Relaxed structures: RbF

Hydrostatic pressure was applied to RbF. The atoms and the lattice relaxed at each pressure.

RbF (Fm-3m), relaxed in rSCAN (GPAW):
{"group": "Fm-3m", "cell": {"a": 5.62}, "sites": [["F", "4b", 0, 0, 0.5], ["Rb", "4a", 0, 0, 0]]}

RbF (Fm-3m), at 1 GPa, relaxed in PBEsol (Quantum ESPRESSO):
{"group": "Fm-3m", "cell": {"a": 5.547}, "sites": [["F", "4b", 0, 0, 0.5], ["Rb", "4a", 0, 0, 0]]}

RbF (Fm-3m), at 1 GPa, relaxed in rSCAN (GPAW):
{"group": "Fm-3m", "cell": {"a": 5.564}, "sites": [["F", "4b", 0, 0, 0.5], ["Rb", "4a", 0, 0, 0]]}

RbF (Fm-3m), at 1 GPa, relaxed in LDA (SIESTA):
{"group": "Fm-3m", "cell": {"a": 5.427}, "sites": [["F", "4b", 0, 0, 0.5], ["Rb", "4a", 0, 0, 0]]}

RbF (Fm-3m), at 2 GPa, relaxed in PBEsol (Quantum ESPRESSO):
{"group": "Fm-3m", "cell": {"a": 5.496}, "sites": [["F", "4b", 0, 0, 0.5], ["Rb", "4a", 0, 0, 0]]}

RbF (Fm-3m), at 2 GPa, relaxed in rSCAN (GPAW):
{"group": "Fm-3m", "cell": {"a": 5.515}, "sites": [["F", "4b", 0, 0, 0.5], ["Rb", "4a", 0, 0, 0]]}

RbF (Fm-3m), at 2 GPa, relaxed in LDA (SIESTA):
{"group": "Fm-3m", "cell": {"a": 5.39}, "sites": [["F", "4b", 0, 0, 0.5], ["Rb", "4a", 0, 0, 0]]}

RbF (Fm-3m), at 3 GPa, relaxed in PBEsol (Quantum ESPRESSO):
{"group": "Fm-3m", "cell": {"a": 5.453}, "sites": [["F", "4b", 0, 0, 0.5], ["Rb", "4a", 0, 0, 0]]}

RbF (Fm-3m), at 3 GPa, relaxed in PBE (VASP):
{"group": "Fm-3m", "cell": {"a": 5.563}, "sites": [["F", "4b", 0, 0, 0.5], ["Rb", "4a", 0, 0, 0]]}

RbF (Fm-3m), at 3 GPa, relaxed in rSCAN (GPAW):
{"group": "Fm-3m", "cell": {"a": 5.472}, "sites": [["F", "4b", 0, 0, 0.5], ["Rb", "4a", 0, 0, 0]]}

RbF (Fm-3m), at 3 GPa, relaxed in LDA (SIESTA):
{"group": "Fm-3m", "cell": {"a": 5.352}, "sites": [["F", "4b", 0, 0, 0.5], ["Rb", "4a", 0, 0, 0]]}
